Relaxed structures: CaRuO4

Biaxial strain was applied to CaRuO4 in the (001) plane. Positive strain is tensile. Indices refer to the conventional cell of the ordered crystal (I41/amd). The atoms and the rest of the lattice relaxed, so that the only stress is the imposed one.

CaRuO4 (I41/amd), spin-polarized, relaxed in PBEsol (VASP):
{"group": "I4_1/amd", "origin": 2, "cell": {"a": 7.35, "c": 6.479}, "sites": [["Ca", "4b", 0, 0.25, 0.375], ["O", "16h", 0, 0.0644, 0.701], ["Ru", "4a", 0, 0.25, 0.875]]}

CaRuO4 (I41/amd), -1% biaxial strain in the (001) plane, spin-polarized, relaxed in r2SCAN (VASP):
{"group": "I4_1/amd", "origin": 2, "cell": {"a": 7.303, "c": 6.566}, "sites": [["Ca", "4b", 0, 0.25, 0.375], ["O", "16h", 0, 0.0637, 0.7028], ["Ru", "4a", 0, 0.25, 0.875]]}

CaRuO4 (I41/amd), -1% biaxial strain in the (001) plane, spin-polarized, relaxed in PBEsol (VASP):
{"group": "I4_1/amd", "origin": 2, "cell": {"a": 7.276, "c": 6.52}, "sites": [["Ca", "4b", 0, 0.25, 0.375], ["O", "16h", 0, 0.0632, 0.7015], ["Ru", "4a", 0, 0.25, 0.875]]}

CaRuO4 (I41/amd), -2% biaxial strain in the (001) plane, spin-polarized, relaxed in r2SCAN (VASP):
{"group": "I4_1/amd", "origin": 2, "cell": {"a": 7.229, "c": 6.61}, "sites": [["Ca", "4b", 0, 0.25, 0.375], ["O", "16h", 0, 0.0628, 0.7032], ["Ru", "4a", 0, 0.25, 0.875]]}

CaRuO4 (I41/amd), -2% biaxial strain in the (001) plane, spin-polarized, relaxed in PBEsol (VASP):
{"group": "I4_1/amd", "origin": 2, "cell": {"a": 7.202, "c": 6.566}, "sites": [["Ca", "4b", 0, 0.25, 0.375], ["O", "16h", 0, 0.0622, 0.7021], ["Ru", "4a", 0, 0.25, 0.875]]}

CaRuO4 (I41/amd), -3% biaxial strain in the (001) plane, spin-polarized, relaxed in r2SCAN (VASP):
{"group": "I4_1/amd", "origin": 2, "cell": {"a": 7.155, "c": 6.659}, "sites": [["Ca", "4b", 0, 0.25, 0.375], ["O", "16h", 0, 0.0619, 0.7037], ["Ru", "4a", 0, 0.25, 0.875]]}

CaRuO4 (I41/amd), -3% biaxial strain in the (001) plane, spin-polarized, relaxed in PBEsol (VASP):
{"group": "I4_1/amd", "origin": 2, "cell": {"a": 7.129, "c": 6.618}, "sites": [["Ca", "4b", 0, 0.25, 0.375], ["O", "16h", 0, 0.0613, 0.7027], ["Ru", "4a", 0, 0.25, 0.875]]}

CaRuO4 (I41/amd), -3% biaxial strain in the (001) plane, other dimensions held, spin-polarized, relaxed in r2SCAN (VASP):
{"group": "I4_1/amd", "origin": 2, "cell": {"a": 7.155, "c": 6.526}, "sites": [["Ca", "4b", 0, 0.25, 0.375], ["O", "16h", 0, 0.0616, 0.7013], ["Ru", "4a", 0, 0.25, 0.875]]}

CaRuO4 (I41/amd), -3% biaxial strain in the (001) plane, other dimensions held, spin-polarized, relaxed in PBEsol (VASP):
{"group": "I4_1/amd", "origin": 2, "cell": {"a": 7.129, "c": 6.479}, "sites": [["Ca", "4b", 0, 0.25, 0.375], ["O", "16h", 0, 0.061, 0.7001], ["Ru", "4a", 0, 0.25, 0.875]]}
